In3Ga3NAs5 (Pmm2)

In3Ga3NAs5 was derived from In3Ga3PAs5 (Pmm2; itself made from InGaAs2 by substitution) by replacing P by N.

How was it computed?
We optimised the atoms and lattice with plane-wave r2SCAN, keeping the symmetry. For comparison we relaxed it with PBEsol, the hybrid HISS+SOC and the machine-learned potential PET-OMAD-S.

Computing times, on virtual CPUs of a shared AMD EPYC server
Method | k-points | One run
r2SCAN | 8×3×6 | 2.7 min on 1 CPU
PBEsol | 8×3×6 | 98 s on 1 CPU
r2SCAN+SOC | 8×3×6 | 1.7 min on 4 CPUs
HSE06 | 8×3×6 | 84 s on 8 CPUs
HISS+SOC | 8×3×6 | 6.4 min on 16 CPUs
PET-OMAD-S | n/a | under 1 s on 1 CPU
One run is the wall time to compute the 12-atom cell from scratch, at fixed geometry with those k-points, plus any analysis of its bands, orbitals and charges, which differs between methods.

A machine-learned potential finds that this structure, once disturbed, distorts and gains at least 17 meV per atom. HISS+SOC tends to make a metal's bands too wide and its moments too large, so a GGA is often nearer to measurement. HISS is a doubly range-separated hybrid on PBE, with exact exchange only at middle range. The density of states is a broadened average over interpolated bands, and can be 20% or more from the value at the Fermi level itself.

What does the calculation predict?
Property | Method and value
Formation energy (eV/atom) | r2SCAN gives −0.271, PBEsol gives −0.131, PET-OMAD-S gives −0.137
Volume per atom (Å³) | r2SCAN gives 23.18, PBEsol gives 22.97, HISS+SOC gives 22.69, PET-OMAD-S gives 23.02
Density of states within 0.4 eV of E_F (states/eV per atom) | r2SCAN gives 0.04, PBEsol gives 0.07
Highest phonon at Γ (cm⁻¹) | r2SCAN gives 507, PBEsol gives 492, PET-OMAD-S gives 490

It has no band gap in r2SCAN, and the states at the Fermi level are mainly As p. It has none in HSE06 either. The tight-binding model GFN1-xTB has no result, as it failed a test of convergence.

What is known of its stability?
At 0 K, r2SCAN finds it unstable, with imaginary vibration at the zone centre (down to 116i cm⁻¹).

Where are the atoms?
Orthorhombic, Pmm2 (No. 25), with a = 4.007 Å, b = 12.219 Å, c = 5.681 Å
N 1b (0, 1/2, 0.237)
Ga 2h (1/2, 0.1725, 0.987), 1d (1/2, 1/2, 0.061)
As 1c (1/2, 0, 0.770), 2g (0, 0.1779, 0.232), 2h (1/2, 0.3471, 0.775)
In 1a (0, 0, 0.485), 2g (0, 0.3605, 0.479)